Relaxed structures: GeSi3O8

In GeSi3O8, every Ge atom was replaced by C, Ti or Sn. Each began in the structure of GeSi3O8, and the atoms and the lattice relaxed within its symmetry.

TiSi3O8 (Cmmm), held on the lattice of GeSi3O8, relaxed in PBEsol (VASP):
{"group": "Cmmm", "cell": {"a": 5.987, "b": 6.033, "c": 5.474}, "sites": [["O", "4i", 0, 0.3037, 0], ["O", "4j", 0, 0.3173, 0.5], ["O", "8o", 0.202, 0, 0.233], ["Si", "2a", 0, 0, 0], ["Si", "4l", 0, 0.5, 0.2446], ["Ti", "2d", 0, 0, 0.5]]}
